Relaxed structures: NaLiSn2Br6

In NaLiSn2Br6, one Sn atom in 6 (site 1 of 2) was replaced by Ga or Sb. All runs used one cell of 30 atoms, in which the atoms and the lattice relaxed.

NaLiSn2Br6 (R3), relaxed in r2SCAN+D3(BJ)-ATM:
{"group": "R3", "cell": {"a": 7.412, "c": 19.594}, "sites": [["Br", "9b", 0.0081, 0.3929, 0.7671], ["Br", "9b", 0.028, 0.6316, 0.2632], ["Li", "3a", 0, 0, 0.5013], ["Na", "3a", 0, 0, 0.0011], ["Sn", "3a", 0, 0, 0.1887], ["Sn", "3a", 0, 0, 0.6887]]}

NaLiSn2Br6 (R3), relaxed in HSE06:
{"group": "R3", "cell": {"a": 7.532, "c": 20.379}, "sites": [["Br", "9b", 0.0124, 0.4032, 0.7696], ["Br", "9b", 0.0303, 0.6254, 0.2641], ["Li", "3a", 0, 0, 0.5011], ["Na", "3a", 0, 0, 0.0019], ["Sn", "3a", 0, 0, 0.1845], ["Sn", "3a", 0, 0, 0.6821]]}

Ga substituting for Sn (site 1 of 2) in NaLiSn2Br6 (R3), 1 in 6, spin-polarized, relaxed in r2SCAN:
30
Lattice="3.7221 6.4469 0 3.7221 -6.4469 0 0 0 -20.2419" pbc="T T T"
Na 0 0 -20.22
Sn 3.722 2.149 -19.961
Br 2.968 -4.358 -18.185
Br 6.012 -1.697 -18.185
Br 2.186 -0.392 -18.185
Li 3.722 -2.149 -16.883
Sn 0 0 -16.519
Br 5.059 -3.834 -14.902
Br 1.594 -2.464 -14.902
Br 4.513 -0.148 -14.902
Na 3.722 2.149 -13.384
Sn 3.722 -2.149 -13.197
Br 2.302 0.436 -11.366
Br 5.915 1.776 -11.366
Br 2.949 4.235 -11.366
Li 0 0 -10.117
Sn 3.722 2.149 -9.691
Br 4.552 -4.49 -8.055
Br 1.28 -1.697 -8.055
Br 5.335 -0.26 -8.055
Ga 0 0 -6.725
Na 3.722 -2.149 -6.55
Br 2.435 -4.023 -4.657
Br 5.988 -2.327 -4.657
Br 2.743 -0.097 -4.657
Li 3.722 2.149 -3.504
Sn 3.722 -2.149 -3.012
Br 5.008 0.426 -1.426
Br 1.586 1.897 -1.426
Br 4.572 4.125 -1.426

Ga substituting for Sn (site 1 of 2) in NaLiSn2Br6 (R3), 1 in 6, spin-polarized, relaxed in PBEsol:
30
Lattice="3.6129 6.2577 0 3.6129 -6.2577 0 0 0 -19.6365" pbc="T T T"
Sn 3.613 2.086 -19.124
Br 2.695 -4.19 -17.744
Br 5.894 -1.829 -17.744
Br 2.25 -0.239 -17.744
Li 3.613 -2.086 -16.288
Sn 0 0 -15.92
Br 4.798 -3.877 -14.527
Br 1.47 -2.217 -14.527
Br 4.571 -0.164 -14.527
Na 3.613 2.086 -13.01
Sn 3.613 -2.086 -12.581
Br 2.292 0.192 -11.096
Br 5.913 1.888 -11.096
Br 2.634 4.177 -11.096
Li 0 0 -9.634
Sn 3.613 2.086 -9.299
Br 5.116 0.068 -7.791
Br 1.114 1.794 -7.791
Br 4.609 4.396 -7.791
Na 3.613 -2.086 -6.581
Ga 0 0 -6.06
Br 2.474 -4.147 -4.622
Br 5.967 -2.041 -4.622
Br 2.397 -0.069 -4.622
Li 3.613 2.086 -3.301
Sn 3.613 -2.086 -2.899
Br 4.705 0.255 -1.451
Br 1.482 2.055 -1.451
Br 4.652 3.947 -1.451
Na 0 0 -0.075

Ga substituting for Sn (site 1 of 2) in NaLiSn2Br6 (R3), 1 in 6, spin-polarized, relaxed in r2SCAN+D3(BJ)-ATM:
30
Lattice="3.6663 6.3502 0 3.6663 -6.3502 0 0 0 -19.6756" pbc="T T T"
Sn 3.666 2.117 -19.285
Br 2.855 -4.275 -17.73
Br 5.941 -1.74 -17.73
Br 2.203 -0.335 -17.73
Li 3.666 -2.117 -16.389
Sn 0 0 -15.999
Br 4.954 -3.836 -14.514
Br 1.534 -2.372 -14.514
Br 4.511 -0.142 -14.514
Na 3.666 2.117 -13.014
Sn 3.666 -2.117 -12.724
Br 2.294 0.335 -11.074
Br 5.895 1.819 -11.074
Br 2.81 4.196 -11.074
Li 0 0 -9.767
Sn 3.666 2.117 -9.347
Br 4.578 -4.452 -7.811
Br 1.188 -1.739 -7.811
Br 5.232 -0.159 -7.811
Na 3.666 -2.117 -6.438
Ga 0 0 -6.333
Br 2.447 -4.09 -4.587
Br 5.985 -2.186 -4.587
Br 2.567 -0.074 -4.587
Li 3.666 2.117 -3.424
Sn 3.666 -2.117 -2.902
Br 4.87 0.347 -1.41
Br 1.531 1.959 -1.41
Br 4.597 4.044 -1.41
Na 0 0 -0.031

Ga substituting for Sn (site 1 of 2) in NaLiSn2Br6 (R3), 1 in 6, spin-polarized, relaxed in HSE06 (doubtful: the result may have an error that comes from the set-up or the analysis):
30
Lattice="3.7569 6.5071 0 3.7569 -6.5071 0 0 0 -20.824" pbc="T T T"
Na 0 0 -20.765
Sn 3.757 2.169 -20.599
Br 3.032 -4.412 -18.652
Br 6.062 -1.675 -18.652
Br 2.176 -0.42 -18.652
Li 3.757 -2.169 -17.41
Sn 0 0 -17.015
Br 5.1 -3.851 -15.309
Br 1.629 -2.491 -15.309
Br 4.542 -0.165 -15.309
Na 3.757 2.169 -13.786
Sn 3.757 -2.169 -13.651
Br 2.313 0.495 -11.679
Br 5.928 1.755 -11.679
Br 3.03 4.257 -11.679
Li 0 0 -10.517
Sn 3.757 2.169 -10.024
Br 4.538 -4.509 -8.321
Br 1.34 -1.675 -8.321
Br 5.393 -0.323 -8.321
Ga 0 0 -7.082
Na 3.757 -2.169 -6.689
Br 2.396 -3.951 -4.733
Br 5.981 -2.456 -4.733
Br 2.894 -0.099 -4.733
Li 3.757 2.169 -3.598
Sn 3.757 -2.169 -3.1
Br 5.079 0.467 -1.431
Br 1.621 1.875 -1.431
Br 4.57 4.165 -1.431

Sb substituting for Sn (site 1 of 2) in NaLiSn2Br6 (R3), 1 in 6, spin-polarized, relaxed in r2SCAN:
30
Lattice="3.7168 6.4376 0 3.7168 -6.4376 0 0 0 -20.295" pbc="T T T"
Na 0 0 -20.219
Sn 3.717 2.146 -19.922
Br 2.926 -4.351 -18.225
Br 6.021 -1.728 -18.225
Br 2.203 -0.359 -18.225
Li 3.717 -2.146 -16.887
Sn 0 0 -16.531
Br 5.015 -3.857 -14.965
Br 1.586 -2.414 -14.965
Br 4.55 -0.166 -14.965
Na 3.717 2.146 -13.49
Sn 3.717 -2.146 -13.212
Br 2.306 0.415 -11.503
Br 5.921 1.79 -11.503
Br 2.923 4.233 -11.503
Li 0 0 -10.21
Sn 3.717 2.146 -9.794
Br 4.56 -4.471 -8.218
Br 1.281 -1.714 -8.218
Br 5.309 -0.253 -8.218
Na 3.717 -2.146 -6.659
Sb 0 0 -6.421
Br 2.379 -3.944 -4.628
Br 5.943 -2.406 -4.628
Br 2.829 -0.088 -4.628
Li 3.717 2.146 -3.317
Sn 3.717 -2.146 -2.941
Br 5.001 0.428 -1.382
Br 1.587 1.893 -1.382
Br 4.562 4.117 -1.382

Sb substituting for Sn (site 1 of 2) in NaLiSn2Br6 (R3), 1 in 6, spin-polarized, relaxed in PBEsol:
30
Lattice="3.6283 6.2844 0 3.6283 -6.2844 0 0 0 -19.9988" pbc="T T T"
Na 0 0 -19.974
Sn 3.628 2.095 -19.443
Br 2.72 -4.215 -18.007
Br 5.919 -1.822 -18.007
Br 2.246 -0.248 -18.007
Li 3.628 -2.095 -16.592
Sn 0 0 -16.219
Br 4.807 -3.876 -14.795
Br 1.496 -2.225 -14.795
Br 4.582 -0.183 -14.795
Na 3.628 2.095 -13.34
Sn 3.628 -2.095 -12.885
Br 2.291 0.252 -11.401
Br 5.893 1.858 -11.401
Br 2.701 4.174 -11.401
Li 0 0 -10.03
Sn 3.628 2.095 -9.613
Br 4.632 -4.394 -8.117
Br 1.135 -1.815 -8.117
Br 5.118 -0.075 -8.117
Na 3.628 -2.095 -6.58
Sb 0 0 -6.239
Br 2.409 -4.047 -4.589
Br 5.929 -2.175 -4.589
Br 2.548 -0.063 -4.589
Li 3.628 2.095 -3.169
Sn 3.628 -2.095 -2.833
Br 4.757 0.291 -1.366
Br 1.501 2.019 -1.366
Br 4.626 3.975 -1.366

Sb substituting for Sn (site 1 of 2) in NaLiSn2Br6 (R3), 1 in 6, spin-polarized, relaxed in r2SCAN+D3(BJ)-ATM:
30
Lattice="3.6726 6.3612 0 3.6726 -6.3612 0 0 0 -19.9637" pbc="T T T"
Na 0 0 -19.899
Sn 3.673 2.12 -19.504
Br 2.848 -4.281 -17.951
Br 5.956 -1.754 -17.951
Br 2.214 -0.326 -17.951
Li 3.673 -2.12 -16.604
Sn 0 0 -16.213
Br 4.94 -3.848 -14.741
Br 1.543 -2.354 -14.741
Br 4.536 -0.159 -14.741
Na 3.673 2.12 -13.284
Sn 3.673 -2.12 -12.929
Br 2.284 0.359 -11.352
Br 5.892 1.799 -11.352
Br 2.842 4.203 -11.352
Li 0 0 -10.048
Sn 3.673 2.12 -9.601
Br 4.554 -4.405 -8.106
Br 1.253 -1.742 -8.106
Br 5.211 -0.214 -8.106
Na 3.673 -2.12 -6.547
Sb 0 0 -6.276
Br 2.367 -3.961 -4.562
Br 5.92 -2.331 -4.562
Br 2.731 -0.069 -4.562
Li 3.673 2.12 -3.248
Sn 3.673 -2.12 -2.837
Br 4.914 0.379 -1.358
Br 1.544 1.916 -1.358
Br 4.56 4.067 -1.358
